Relaxed structures: Ta4NbMo2C7

One point defect at a time was put into Ta4NbMo2C7: C vacancy (next to 1 Mo, 2 Nb and 3 Ta); Mo-on-Ta antisite (site 3 of 4). The perfect cell has 42 atoms. Its lattice was held, and the atoms relaxed.

Ta4NbMo2C7 (Cm), relaxed in r2SCAN+SOC:
{"group": "Cm", "cell": {"a": 10.419, "b": 3.137, "c": 9.417, "beta": 95.56}, "sites": [["C", "2a", 0.0701, 0, 0.7857], ["C", "2a", 0.1433, 0.5, 0.0727], ["C", "2a", 0.2131, 0, 0.3566], ["C", "2a", 0.2868, 0.5, 0.6418], ["C", "2a", 0.3559, 0, 0.9305], ["C", "2a", 0.4322, 0.5, 0.2129], ["C", "2a", 0.4988, 0, 0.4996], ["Mo", "2a", 0.2958, 0, 0.1465], ["Mo", "2a", 0.4926, 0.5, 0.9954], ["Nb", "2a", 0.21, 0.5, 0.8649], ["Ta", "2a", 0.0744, 0.5, 0.2788], ["Ta", "2a", 0.1425, 0, 0.5729], ["Ta", "2a", 0.3571, 0.5, 0.4255], ["Ta", "2a", 0.4274, 0, 0.7162]]}

A neutral C vacancy (next to 1 Mo, 2 Nb and 3 Ta) in Ta4NbMo2C7 (Cm), 42-atom cell, relaxed in r2SCAN:
41
Lattice="5.2104 -4.7067 0.0093 5.2104 4.7067 0.0093 -0.9305 0 9.3726" pbc="T T T"
Mo 10.299 0 0.146
C 6.601 -3.153 0.658
C 6.632 0 0.682
C 6.601 3.153 0.658
Mo 2.99 0 1.305
Mo 8.158 -1.7 1.353
Mo 8.158 1.7 1.353
C 4.312 -1.536 2.029
C 9.429 0 2.01
C 4.312 1.536 2.029
Ta 5.744 0 2.611
Ta 5.703 -3.139 2.654
Ta 5.703 3.139 2.654
C 7.111 -1.572 3.338
C 1.898 0 3.333
C 7.111 1.572 3.338
Ta 3.335 -1.579 4.021
Ta 8.564 0 4.016
Ta 3.335 1.579 4.021
C 4.752 -3.141 4.692
C 4.745 0 4.71
C 4.752 3.141 4.692
Ta 0.99 0 5.312
Ta 6.156 -1.571 5.397
Ta 6.156 1.571 5.397
C 2.388 -1.566 6.021
C 7.606 0 6.018
C 2.388 1.566 6.021
Ta 3.749 -3.086 6.677
Ta 3.749 3.086 6.677
Ta 3.774 0 6.766
C 5.206 -1.565 7.396
C 5.206 1.565 7.396
Nb 1.463 -1.647 8.122
Nb 6.62 0 8.112
Nb 1.463 1.647 8.122
C 2.87 -3.161 8.699
C 2.806 0 8.703
C 2.87 3.161 8.699
Mo 4.157 -1.556 9.352
Mo 4.157 1.556 9.352

A neutral C vacancy (next to 1 Mo, 2 Nb and 3 Ta) in Ta4NbMo2C7 (Cm), 42-atom cell, relaxed in PBEsol:
41
Lattice="5.1775 -4.6797 -0.0044 5.1775 4.6797 -0.0044 -0.9493 0 9.3055" pbc="T T T"
Mo 10.262 0 0.111
C 6.55 -3.126 0.638
C 6.55 3.126 0.638
C 6.595 0 0.661
Mo 8.055 -1.651 1.33
Mo 2.841 0 1.302
Mo 8.055 1.651 1.33
C 4.251 -1.532 1.972
C 9.357 0 1.966
C 4.251 1.532 1.972
Ta 5.653 -3.125 2.622
Ta 5.677 0 2.59
Ta 5.653 3.125 2.622
C 7.045 -1.56 3.299
C 1.877 0 3.308
C 7.045 1.56 3.299
Ta 3.293 -1.574 3.964
Ta 8.485 0 3.976
Ta 3.293 1.574 3.964
C 4.708 -3.123 4.646
C 4.708 3.123 4.646
C 4.697 0 4.65
Ta 6.103 -1.562 5.347
Ta 0.984 0 5.255
Ta 6.103 1.562 5.347
C 2.364 -1.559 5.981
C 7.549 0 5.963
C 2.364 1.559 5.981
Ta 3.724 -3.068 6.63
Ta 3.724 3.068 6.63
Ta 3.748 0 6.702
C 5.174 -1.566 7.317
C 5.174 1.566 7.317
Nb 6.559 0 8.011
Nb 1.453 -1.626 8.064
Nb 1.453 1.626 8.064
C 2.838 -3.136 8.644
C 2.838 3.136 8.644
C 2.797 0 8.667
Mo 4.185 -1.539 9.248
Mo 4.185 1.539 9.248

A neutral C vacancy (next to 1 Mo, 2 Nb and 3 Ta) in Ta4NbMo2C7 (Cm), 42-atom cell, relaxed in r2SCAN+SOC:
41
Lattice="5.2093 -4.7051 0.0098 5.2093 4.7051 0.0098 -0.9295 0 9.3711" pbc="T T T"
Mo 10.302 0 0.149
C 6.598 -3.152 0.658
C 6.631 0 0.685
C 6.598 3.152 0.658
Mo 2.997 0 1.299
Mo 8.157 -1.702 1.352
Mo 8.157 1.702 1.352
C 4.314 -1.535 2.033
C 9.429 0 2.011
C 4.314 1.535 2.033
Ta 5.746 0 2.614
Ta 5.703 -3.138 2.657
Ta 5.703 3.138 2.657
C 7.111 -1.571 3.338
C 1.899 0 3.33
C 7.111 1.571 3.338
Ta 3.334 -1.579 4.022
Ta 8.564 0 4.016
Ta 3.334 1.579 4.022
C 4.752 -3.14 4.692
C 4.745 0 4.711
C 4.752 3.14 4.692
Ta 0.989 0 5.313
Ta 6.156 -1.57 5.396
Ta 6.156 1.57 5.396
C 2.388 -1.566 6.02
C 7.604 0 6.018
C 2.388 1.566 6.02
Ta 3.749 -3.086 6.676
Ta 3.749 3.086 6.676
Ta 3.774 0 6.763
C 5.204 -1.564 7.396
C 5.204 1.564 7.396
Nb 1.461 -1.646 8.118
Nb 6.617 0 8.112
Nb 1.461 1.646 8.118
C 2.87 -3.159 8.696
C 2.803 0 8.696
C 2.87 3.159 8.696
Mo 4.149 -1.552 9.355
Mo 4.149 1.552 9.355

A neutral Mo-on-Ta antisite (site 3 of 4) in Ta4NbMo2C7 (Cm), 42-atom cell, relaxed in r2SCAN:
42
Lattice="5.2104 -4.7067 0.0093 5.2104 4.7067 0.0093 -0.9305 0 9.3726" pbc="T T T"
Mo 5.08 -1.657 0.013
Mo 5.08 1.657 0.013
Mo 10.262 0 0.103
C 6.642 -3.144 0.688
C 6.632 0 0.689
C 6.642 3.144 0.688
Mo 3.039 0 1.262
Mo 8.214 -1.613 1.35
Mo 8.214 1.613 1.35
C 4.303 -1.562 2.04
C 4.303 1.562 2.04
C 9.487 0 2.053
Ta 5.717 0 2.606
Ta 5.728 -3.148 2.661
Ta 5.728 3.148 2.661
C 7.108 -1.57 3.341
C 1.91 0 3.299
C 7.108 1.57 3.341
Ta 3.287 -1.528 4.033
Ta 8.563 0 4.01
Ta 3.287 1.528 4.033
C 4.733 -3.132 4.694
C 4.746 0 4.71
C 4.733 3.132 4.694
Ta 6.159 -1.59 5.379
Mo 0.997 0 5.407
Ta 6.159 1.59 5.379
C 2.406 -1.589 6.025
C 7.591 0 6.008
C 2.406 1.589 6.025
Ta 3.806 -3.166 6.693
Ta 3.758 0 6.725
Ta 3.806 3.166 6.693
C 5.204 -1.569 7.387
C -0.052 0 7.418
C 5.204 1.569 7.387
Nb 1.376 -1.539 8.019
Nb 1.376 1.539 8.019
Nb 6.63 0 8.139
C 2.825 -3.138 8.696
C 2.883 0 8.704
C 2.825 3.138 8.696

A neutral Mo-on-Ta antisite (site 3 of 4) in Ta4NbMo2C7 (Cm), 42-atom cell, relaxed in PBEsol:
42
Lattice="5.1775 -4.6797 -0.0044 5.1775 4.6797 -0.0044 -0.9493 0 9.3055" pbc="T T T"
Mo 5.119 -1.61 0.004
Mo 10.239 0 0.043
Mo 5.119 1.61 0.004
C 6.595 -3.138 0.667
C 6.588 0 0.665
C 6.595 3.138 0.667
Mo 8.086 -1.593 1.308
Mo 2.954 0 1.264
Mo 8.086 1.593 1.308
C 4.254 -1.563 1.989
C 9.407 0 1.984
C 4.254 1.563 1.989
Ta 5.667 -3.129 2.641
Ta 5.654 0 2.608
Ta 5.667 3.129 2.641
C 7.047 -1.56 3.297
C 1.882 0 3.286
C 7.047 1.56 3.297
Ta 3.266 -1.537 3.972
Ta 8.484 0 3.959
Ta 3.266 1.537 3.972
C 4.689 -3.118 4.646
C 4.689 3.118 4.646
C 4.699 0 4.658
Ta 6.11 -1.579 5.323
Mo 0.947 0 5.349
Ta 6.11 1.579 5.323
C 2.368 -1.567 5.973
C 7.533 0 5.953
C 2.368 1.567 5.973
Ta 3.771 -3.137 6.648
Ta 3.771 3.137 6.648
Ta 3.731 0 6.658
C 5.162 -1.56 7.324
C 5.162 1.56 7.324
C -0.042 0 7.352
Nb 1.373 -1.543 7.976
Nb 6.57 0 8.017
Nb 1.373 1.543 7.976
C 2.807 -3.113 8.642
C 2.845 0 8.647
C 2.807 3.113 8.642

A neutral Mo-on-Ta antisite (site 3 of 4) in Ta4NbMo2C7 (Cm), 42-atom cell, relaxed in r2SCAN+SOC:
42
Lattice="5.2093 -4.7051 0.0098 5.2093 4.7051 0.0098 -0.9295 0 9.3711" pbc="T T T"
Mo 5.076 -1.653 0.014
Mo 5.076 1.653 0.014
Mo 10.257 0 0.106
C 6.641 -3.142 0.689
C 6.631 0 0.69
C 6.641 3.142 0.689
Mo 8.215 -1.611 1.349
Mo 3.041 0 1.262
Mo 8.215 1.611 1.349
C 4.303 -1.561 2.041
C 4.303 1.561 2.041
C 9.486 0 2.056
Ta 5.716 0 2.606
Ta 5.727 -3.147 2.663
Ta 5.727 3.147 2.663
C 7.108 -1.569 3.34
C 1.91 0 3.297
C 7.108 1.569 3.34
Ta 3.287 -1.526 4.035
Ta 8.563 0 4.011
Ta 3.287 1.526 4.035
C 4.732 -3.13 4.693
C 4.746 0 4.71
C 4.732 3.13 4.693
Ta 6.157 -1.589 5.379
Mo 0.998 0 5.403
Ta 6.157 1.589 5.379
C 2.406 -1.59 6.025
C 7.59 0 6.008
C 2.406 1.59 6.025
Ta 3.807 -3.166 6.691
Ta 3.758 0 6.723
Ta 3.807 3.166 6.691
C 5.203 -1.568 7.386
C -0.053 0 7.416
C 5.203 1.568 7.386
Nb 1.375 -1.538 8.017
Nb 1.375 1.538 8.017
Nb 6.629 0 8.14
C 2.826 -3.136 8.693
C 2.88 0 8.701
C 2.826 3.136 8.693
